Orthorhombic TaTiRu2Co2 from first principles

TaTiRu2Co2 was modelled from TaNbRu2Co2 (Imm2; itself made from NbCo2 by substitution) by replacing Nb by Ti.

VASP relaxed the cell in PBEsol, with PBE PAW potentials (Ti_sv, Co, Ru_pv, Ta_pv), a 450 eV cutoff, Gaussian smearing of 0.1 eV. A copy was also relaxed with the machine-learned potential PET-OMat-S.

Computing times, on virtual CPUs of a shared Intel Xeon server
Method | k-points | One run
PBEsol (VASP) | 10×10×10 | 76 s on 4 CPUs
r2SCAN (VASP) | 10×10×10 | 9.5 min on 2 CPUs
PET-OMat-S | n/a | under 1 s on 1 CPU
One run is the wall time to compute the 6-atom cell from scratch, at fixed geometry with those k-points, plus any analysis of its bands, orbitals and charges, which differs between methods.

A machine-learned potential finds that this structure, once disturbed, distorts and gains at least 18 meV per atom. The properties listed below are for a state with no moment on Co. The density of states is a broadened average over interpolated bands, and can be 20% or more from the value at the Fermi level itself.

The crystal is orthorhombic (Imm2). Its primitive cell in JSON:
{"lattice_angstrom": [[2.477, -2.3723, -3.4374], [-2.477, 2.3723, -3.4374], [2.477, 2.3723, 3.4374]], "species": ["Co", "Co", "Ti", "Ru", "Ru", "Ta"], "fractional": [[0.6216, 0.3705, 0.7489], [0.6216, 0.8727, 0.2511], [0.2562, 0.7562, 0.5], [0.6247, 0.3747, 0.25], [0.1247, 0.3747, 0.75], [0.0011, 0.0011, 0.0]]}

Formation energy (eV/atom): PBEsol gives −0.213, PET-OMat-S gives −0.194
Volume per atom (Å³): PBEsol gives 13.47, PET-OMat-S gives 13.93
Density of states at E_F (states/eV per atom): PBEsol gives 1.20

It has no band gap in PBEsol, and the states at the Fermi level are mainly Co d and Ru d.

At 0 K, PET-OMat-S finds it unstable, with imaginary vibration at the zone centre (down to 80i cm⁻¹).